Orthorhombic Sc2NbSbO8 from first principles

Sc2NbSbO8 was derived from Sc2BiSbO8 (Cmmm) by replacing Bi by Nb.

The geometry is from r2SCAN (VASP, 520 eV cutoff) under symmetry constraints. Single-point runs followed with the hybrid HSE06 (VASP). Values from PBEsol (VASP) follow a separate relaxation.

Computing times, on virtual CPUs of a shared AMD EPYC server
Method | k-points | One run
r2SCAN (VASP) | 5×5×4 | 5.4 min on 1 CPU
PBEsol (VASP) | 5×5×4 | 3.7 min on 1 CPU
r2SCAN+rVV10 (VASP) | 5×5×4 | 3.9 min on 4 CPUs
mTASK (VASP) | 5×5×4 | 26 min on 1 CPU
HSE06 (VASP) | 3×3×2 | 7.2 min on 8 CPUs
DD-r2SCANH (VASP) | 3×3×2 | 7.1 min on 8 CPUs
One run is the wall time to compute the 12-atom cell from scratch, at fixed geometry with those k-points, plus any analysis of its bands, orbitals and charges, which differs between methods. One run of DD-r2SCANH (VASP) leaves out the run for its permittivity.

Spin-orbit coupling is left out of the properties listed below, though the crystal holds Sb.

The crystal is orthorhombic (Cmmm). Its primitive cell in extended XYZ format, in Å:
12
Lattice="3.3116 -3.4241 0 3.3116 3.4241 0 0 0 6.3053" pbc="T T T"
O 1.95 0 0
O 4.674 0 0
O 1.944 0 3.153
O 4.679 0 3.153
O 3.312 -2.146 1.579
O 3.312 2.146 4.726
O 3.312 2.146 1.579
O 3.312 -2.146 4.726
Sc 3.312 0 1.573
Sc 3.312 0 4.732
Sb 0 0 3.153
Nb 0 0 0

Sc has 6 O at 2.08 to 2.15 Å; Nb has 6 O at 1.95 to 2.03 Å; Sb has 6 O at 1.94 to 2.03 Å.

At 0 K, PBEsol finds it unstable, with imaginary vibration at the zone centre (down to 62i cm⁻¹).

Band gap (eV): r2SCAN gives 1.95, HSE06 gives 3.05, PBEsol gives 1.39
Formation energy (eV/atom): r2SCAN gives −2.959, PBEsol gives −2.767
Volume per atom (Å³): r2SCAN gives 11.92, PBEsol gives 11.84
Bulk modulus (GPa): r2SCAN gives 199, PBEsol gives 193
Harmonic-mean electron mass (m_e): r2SCAN gives 0.822, PBEsol gives 0.704
Harmonic-mean hole mass (m_e): r2SCAN gives 1.90, PBEsol gives 1.88

In r2SCAN the gap is direct; the valence edge is mainly O p.